Relaxed structures: Pt2Si3

Films of Pt2Si3 with (0001) faces were cut to different thicknesses. Each has the bulk's composition, and bare surfaces. The in-plane lattice was held at the bulk's, and all atoms relaxed.

The (0001) surface of Pt2Si3 (P63/mmc), 6.1 Å film, relaxed in PBE:
5
Lattice="3.9401 0 0 -1.9701 3.4123 0 0 0 17.465" pbc="T T F"
Si 0 2.275 6.714
Pt 1.97 1.137 7.359
Si 0 0 8.733
Pt 1.97 1.137 10.106
Si 0 2.275 10.751

The (0001) surface of Pt2Si3 (P63/mmc), 12.1 Å film, relaxed in PBE:
10
Lattice="3.9401 0 0 -1.9701 3.4123 0 0 0 23.5153" pbc="T T F"
Si 0 2.275 6.709
Pt 1.97 1.137 7.36
Si 0 0 8.764
Pt 1.97 1.137 10.104
Si 0 2.275 10.967
Si 1.97 1.137 12.549
Pt 0 2.275 13.411
Si 0 0 14.751
Pt 0 2.275 16.156
Si 1.97 1.137 16.807

The (0001) surface of Pt2Si3 (P63/mmc), 18.2 Å film, relaxed in PBE:
15
Lattice="3.9401 0 0 -1.9701 3.4123 0 0 0 29.5656" pbc="T T F"
Si 0 2.275 6.714
Pt 1.97 1.137 7.365
Si 0 0 8.763
Pt 1.97 1.137 10.111
Si 0 2.275 10.975
Si 1.97 1.137 12.555
Pt 0 2.275 13.416
Si 0 0 14.783
Pt 0 2.275 16.149
Si 1.97 1.137 17.011
Si 0 2.275 18.591
Pt 1.97 1.137 19.455
Si 0 0 20.803
Pt 1.97 1.137 22.201
Si 0 2.275 22.852
